Relaxed structures: NaHf2VF11

In NaHf2VF11, one F atom in 22 (site 1 of 5) was replaced by O, Cl or Br. All runs used one cell of 30 atoms, in which the atoms and the lattice relaxed.

NaHf2VF11 (C2/m), spin-polarized, relaxed in r2SCAN:
{"group": "C2/m", "cell": {"a": 9.147, "b": 6.744, "c": 7.749, "beta": 116.24}, "sites": [["F", "2d", 0, 0.5, 0.5], ["F", "4g", 0, 0.33, 0], ["F", "4i", 0.2339, 0.5, 0.8928], ["F", "4i", 0.2486, 0.5, 0.3516], ["F", "8j", 0.013, 0.2072, 0.3078], ["Hf", "4i", 0.0037, 0.5, 0.2339], ["Na", "2a", 0, 0, 0], ["V", "2c", 0, 0, 0.5]]}

NaHf2VF11 (C2/m), spin-polarized, relaxed in PBEsol:
{"group": "C2/m", "cell": {"a": 9.129, "b": 6.735, "c": 7.733, "beta": 116.09}, "sites": [["F", "2d", 0, 0.5, 0.5], ["F", "4g", 0, 0.3299, 0], ["F", "4i", 0.2318, 0.5, 0.8901], ["F", "4i", 0.249, 0, 0.6464], ["F", "8j", 0.0141, 0.2065, 0.3097], ["Hf", "4i", 0.0055, 0.5, 0.2354], ["Na", "2a", 0, 0, 0], ["V", "2c", 0, 0, 0.5]]}

NaHf2VF11 (C2/m), spin-polarized, relaxed in r2SCANh:
{"group": "C2/m", "cell": {"a": 9.137, "b": 6.74, "c": 7.739, "beta": 116.21}, "sites": [["F", "2d", 0, 0.5, 0.5], ["F", "4g", 0, 0.3303, 0], ["F", "4i", 0.234, 0.5, 0.8928], ["F", "4i", 0.248, 0.5, 0.3511], ["F", "8j", 0.0129, 0.2078, 0.3077], ["Hf", "4i", 0.0035, 0.5, 0.2338], ["Na", "2a", 0, 0, 0], ["V", "2c", 0, 0, 0.5]]}

O substituting for F (site 1 of 5) in NaHf2VF11 (C2/m), 1 in 22, spin-polarized, relaxed in r2SCAN:
{"group": "C2/m", "cell": {"a": 13.901, "b": 6.743, "c": 9.05, "beta": 99.65}, "sites": [["F", "2c", 0, 0, 0.5], ["F", "4i", 0.0722, 0, 0.8271], ["F", "4i", 0.0769, 0.5, 0.333], ["F", "4i", 0.1925, 0, 0.4574], ["F", "4i", 0.2043, 0.5, 0.9716], ["F", "8j", 0.0915, 0.2951, 0.6101], ["F", "8j", 0.0963, 0.1935, 0.1124], ["F", "8j", 0.2499, 0.3278, 0.2541], ["Hf", "4i", 0.1247, 0.5, 0.1293], ["Hf", "4i", 0.1353, 0, 0.6382], ["Na", "4i", 0.2345, 0, 0.2344], ["O", "2b", 0, 0.5, 0], ["V", "2a", 0, 0, 0], ["V", "2d", 0, 0.5, 0.5]]}

O substituting for F (site 1 of 5) in NaHf2VF11 (C2/m), 1 in 22, spin-polarized, relaxed in PBEsol:
{"group": "C2/m", "cell": {"a": 13.916, "b": 6.739, "c": 9.041, "beta": 99.83}, "sites": [["F", "2c", 0, 0, 0.5], ["F", "4i", 0.0716, 0, 0.8281], ["F", "4i", 0.0757, 0.5, 0.3337], ["F", "4i", 0.1912, 0, 0.4583], ["F", "4i", 0.2027, 0.5, 0.972], ["F", "8j", 0.0911, 0.2956, 0.6101], ["F", "8j", 0.0955, 0.1934, 0.1123], ["F", "8j", 0.25, 0.1721, 0.7458], ["Hf", "4i", 0.1242, 0.5, 0.1303], ["Hf", "4i", 0.1346, 0, 0.6391], ["Na", "4i", 0.2363, 0, 0.2355], ["O", "2b", 0, 0.5, 0], ["V", "2a", 0, 0, 0], ["V", "2d", 0, 0.5, 0.5]]}

O substituting for F (site 1 of 5) in NaHf2VF11 (C2/m), 1 in 22, spin-polarized, relaxed in r2SCANh:
{"group": "C2/m", "cell": {"a": 13.879, "b": 6.732, "c": 9.04, "beta": 99.62}, "sites": [["F", "2c", 0, 0, 0.5], ["F", "4i", 0.0724, 0, 0.8259], ["F", "4i", 0.0762, 0.5, 0.3331], ["F", "4i", 0.1924, 0, 0.4567], ["F", "4i", 0.2046, 0.5, 0.9719], ["F", "8j", 0.0911, 0.2953, 0.6088], ["F", "8j", 0.0966, 0.1942, 0.1127], ["F", "8j", 0.25, 0.1721, 0.7451], ["Hf", "4i", 0.1247, 0.5, 0.1293], ["Hf", "4i", 0.1353, 0, 0.6378], ["Na", "4i", 0.2331, 0, 0.233], ["O", "2b", 0, 0.5, 0], ["V", "2a", 0, 0, 0], ["V", "2d", 0, 0.5, 0.5]]}

Cl substituting for F (site 1 of 5) in NaHf2VF11 (C2/m), 1 in 22, spin-polarized, relaxed in r2SCAN:
30
Lattice="0 -6.7045 0 -1.0139 3.3522 -6.9222 9.2548 0 -0.1968" pbc="T T T"
F 3.778 -2.182 -6.941
F 3.778 2.195 -6.941
F 1.408 -3.346 -6.826
F -0.938 -1.145 -6.773
F -0.938 1.158 -6.773
F 5.746 0.006 -6.386
Hf 2.792 -3.346 -5.447
Hf 7.404 0.006 -5.373
F 7.142 -1.941 -4.874
F 7.142 1.954 -4.874
F 2.646 -1.445 -4.735
F 2.646 1.458 -4.735
F 4.582 -3.346 -4.533
F -0.007 0.006 -4.363
Cl 0.627 -3.346 -4.098
V 6.383 -3.346 -3.54
F 6.443 0.006 -3.518
V 1.831 0.006 -3.424
F 3.658 0.006 -2.48
F 5.572 -4.728 -2.215
F 7.985 -3.346 -2.206
F 5.572 -1.964 -2.215
F 1.005 -5.301 -2.055
F 1.005 -1.391 -2.055
Hf 5.495 0.006 -1.662
Hf 0.687 -3.346 -1.524
F 2.579 -3.346 -1.021
F 7.286 0.006 -0.89
Na 4.754 -3.346 -0.44
Na 0.2 0.006 -0.17

Cl substituting for F (site 1 of 5) in NaHf2VF11 (C2/m), 1 in 22, spin-polarized, relaxed in PBEsol:
30
Lattice="0 -6.6999 0 -1.0347 3.3499 -6.9219 9.2283 0 -0.165" pbc="T T T"
F 3.744 -2.18 -6.923
F 3.744 2.193 -6.923
F 1.386 -3.344 -6.784
F -0.968 -1.143 -6.781
F -0.968 1.156 -6.781
F 5.714 0.006 -6.334
Hf 2.778 -3.344 -5.414
Hf 7.377 0.006 -5.336
F 7.126 -1.946 -4.828
F 7.126 1.959 -4.828
F 2.627 -1.439 -4.706
F 2.627 1.452 -4.706
F 4.576 -3.344 -4.508
F -0.002 0.006 -4.362
Cl 0.626 -3.344 -4.083
V 6.353 -3.344 -3.515
F 6.395 0.006 -3.503
V 1.812 0.006 -3.418
F 3.615 0.006 -2.471
F 5.545 -4.72 -2.207
F 7.947 -3.344 -2.214
F 5.545 -1.967 -2.207
F 0.995 -5.302 -2.067
F 0.995 -1.385 -2.067
Hf 5.455 0.006 -1.653
Hf 0.673 -3.344 -1.537
F 2.562 -3.344 -1.042
F 7.247 0.006 -0.892
Na 4.732 -3.344 -0.404
Na 0.19 0.006 -0.164

Cl substituting for F (site 1 of 5) in NaHf2VF11 (C2/m), 1 in 22, spin-polarized, relaxed in r2SCANh:
30
Lattice="0 -6.6984 0 -1.0146 3.3492 -6.9193 9.2416 0 -0.1938" pbc="T T T"
F 3.767 -2.182 -6.94
F 3.767 2.195 -6.94
F 1.4 -3.343 -6.821
F -0.942 -1.142 -6.771
F -0.942 1.155 -6.771
F 5.731 0.006 -6.374
Hf 2.787 -3.343 -5.448
Hf 7.391 0.006 -5.37
F 7.133 -1.935 -4.867
F 7.133 1.948 -4.867
F 2.642 -1.448 -4.732
F 2.642 1.461 -4.732
F 4.575 -3.343 -4.539
F -0.009 0.006 -4.367
Cl 0.625 -3.343 -4.094
V 6.373 -3.343 -3.537
F 6.437 0.006 -3.512
V 1.829 0.006 -3.424
F 3.655 0.006 -2.476
F 5.563 -4.727 -2.213
F 7.974 -3.343 -2.196
F 5.563 -1.959 -2.213
F 1.005 -5.292 -2.053
F 1.005 -1.394 -2.053
Hf 5.488 0.006 -1.661
Hf 0.686 -3.343 -1.521
F 2.572 -3.343 -1.008
F 7.275 0.006 -0.888
Na 4.747 -3.343 -0.432
Na 0.199 0.006 -0.177

Cl substituting for F (site 1 of 5) in NaHf2VF11 (C2/m), 1 in 22, spin-polarized, relaxed in HSE06:
30
Lattice="0 -6.7506 0 -1.0466 3.3753 -6.9999 9.2782 0 -0.1586" pbc="T T T"
F 3.747 -2.208 -7.017
F 3.747 2.221 -7.017
F -0.993 -1.143 -6.856
F -0.993 1.156 -6.856
F 1.37 -3.369 -6.833
F 5.727 0.006 -6.367
Hf 2.793 -3.369 -5.494
Hf 7.406 0.006 -5.391
F 7.162 -1.94 -4.876
F 7.162 1.953 -4.876
F 2.643 -1.469 -4.777
F 2.643 1.481 -4.777
F 4.587 -3.369 -4.583
F -0.02 0.006 -4.429
Cl 0.651 -3.369 -4.102
V 6.387 -3.369 -3.552
V 1.823 0.006 -3.462
F 6.441 0.006 -3.531
F 3.651 0.006 -2.494
F 5.574 -4.772 -2.226
F 8.003 -3.369 -2.205
F 5.574 -1.965 -2.226
F 1.003 -5.324 -2.073
F 1.003 -1.414 -2.073
Hf 5.49 0.006 -1.676
Hf 0.677 -3.369 -1.535
F 2.56 -3.369 -1.004
F 7.281 0.006 -0.905
Na 4.766 -3.369 -0.406
Na 0.189 0.006 -0.191

Br substituting for F (site 1 of 5) in NaHf2VF11 (C2/m), 1 in 22, spin-polarized, relaxed in r2SCAN:
30
Lattice="0 -6.696 0 -0.9771 3.348 -6.9338 9.3013 0 -0.2476" pbc="T T T"
Na 8.178 -3.348 -6.826
Na 3.409 0 -6.807
F 5.609 0 -6.369
F 1.077 -3.348 -6.078
Hf 2.963 -3.348 -5.557
Hf 7.401 0 -5.601
F 4.93 -3.348 -5.09
F 7.339 -1.969 -5.046
F 2.613 -1.402 -4.997
F 2.613 1.402 -4.997
F 7.339 1.969 -5.046
F -0.064 0 -4.52
F 6.425 0 -3.761
V 6.526 -3.348 -3.726
V 1.781 0 -3.601
Br 3.129 -3.348 -2.84
F 8.32 -3.348 -2.74
F 3.651 0 -2.699
F 5.823 -4.761 -2.368
F 5.823 -1.935 -2.368
F 0.95 -5.245 -2.275
F 0.95 -1.451 -2.275
Hf 5.498 0 -1.881
Hf 0.784 -3.348 -1.54
F 7.14 0 -0.844
F 4.558 -5.54 -0.288
F 9.076 -4.513 -0.315
F 9.076 -2.183 -0.315
F 4.558 -1.156 -0.288
F 2.129 -3.348 -0.117

Br substituting for F (site 1 of 5) in NaHf2VF11 (C2/m), 1 in 22, spin-polarized, relaxed in PBEsol:
30
Lattice="0 -6.6912 0 -1.0015 3.3456 -6.9376 9.2715 0 -0.2108" pbc="T T T"
Na 8.128 -3.346 -6.804
Na 3.382 0 -6.799
F 5.584 0 -6.315
F 1.054 -3.346 -6.038
Hf 7.378 0 -5.561
Hf 2.938 -3.346 -5.529
F 4.906 -3.346 -5.04
F 7.3 -1.972 -5.005
F 2.586 -1.395 -4.971
F 2.586 1.395 -4.971
F 7.3 1.972 -5.005
F -0.055 0 -4.518
V 6.488 -3.346 -3.701
F 6.415 0 -3.722
V 1.764 0 -3.592
Br 3.096 -3.346 -2.842
F 8.259 -3.346 -2.709
F 3.607 0 -2.681
F 5.767 -4.75 -2.366
F 5.767 -1.941 -2.366
F 0.934 -5.245 -2.293
F 0.934 -1.447 -2.293
Hf 5.46 0 -1.868
Hf 0.764 -3.346 -1.56
F 7.109 0 -0.85
F 4.553 -5.538 -0.26
F 9.048 -4.511 -0.28
F 9.048 -2.181 -0.28
F 4.553 -1.154 -0.26
F 2.119 -3.346 -0.148

Br substituting for F (site 1 of 5) in NaHf2VF11 (C2/m), 1 in 22, spin-polarized, relaxed in r2SCANh:
30
Lattice="0 -6.6912 0 -0.9781 3.3456 -6.9315 9.2882 0 -0.2444" pbc="T T T"
Na 8.161 -3.346 -6.816
Na 3.402 0 -6.801
F 5.598 0 -6.362
F 1.074 -3.346 -6.087
Hf 2.956 -3.346 -5.558
Hf 7.388 0 -5.596
F 4.918 -3.346 -5.091
F 7.326 -1.964 -5.042
F 2.605 -1.405 -4.997
F 2.605 1.405 -4.997
F 7.326 1.964 -5.042
F -0.069 0 -4.519
F 6.412 0 -3.758
V 6.515 -3.346 -3.722
V 1.776 0 -3.598
Br 3.123 -3.346 -2.841
F 8.31 -3.346 -2.729
F 3.647 0 -2.693
F 5.813 -4.761 -2.366
F 5.813 -1.93 -2.366
F 0.948 -5.237 -2.272
F 0.948 -1.455 -2.272
Hf 5.491 0 -1.878
Hf 0.783 -3.346 -1.536
F 7.133 0 -0.847
F 4.554 -5.538 -0.286
F 9.066 -4.508 -0.308
F 9.066 -2.184 -0.308
F 4.554 -1.153 -0.286
F 2.129 -3.346 -0.117

Br substituting for F (site 1 of 5) in NaHf2VF11 (C2/m), 1 in 22, spin-polarized, relaxed in HSE06:
30
Lattice="0 -6.7441 0 -1.0092 3.3721 -7.0089 9.3292 0 -0.2111" pbc="T T T"
Na 8.169 -3.372 -6.87
Na 3.406 0 -6.861
F 5.622 0 -6.371
F 1.073 -3.372 -6.14
Hf 2.955 -3.372 -5.605
Hf 7.415 0 -5.607
F 4.918 -3.372 -5.112
F 7.343 -1.971 -5.055
F 7.343 1.971 -5.055
F 2.599 -1.426 -5.039
F 2.599 1.426 -5.039
F -0.075 0 -4.564
F 6.442 0 -3.763
V 6.527 -3.372 -3.735
V 1.77 0 -3.621
Br 3.091 -3.372 -2.889
F 8.321 -3.372 -2.708
F 3.644 0 -2.693
F 5.8 -4.808 -2.39
F 5.8 -1.936 -2.39
F 0.933 -5.267 -2.294
F 0.933 -1.478 -2.294
Hf 5.5 0 -1.885
Hf 0.764 -3.372 -1.551
F 7.162 0 -0.883
F 4.591 -5.591 -0.265
F 9.115 -4.535 -0.259
F 9.115 -2.21 -0.259
F 4.591 -1.154 -0.265
F 2.147 -3.372 -0.166
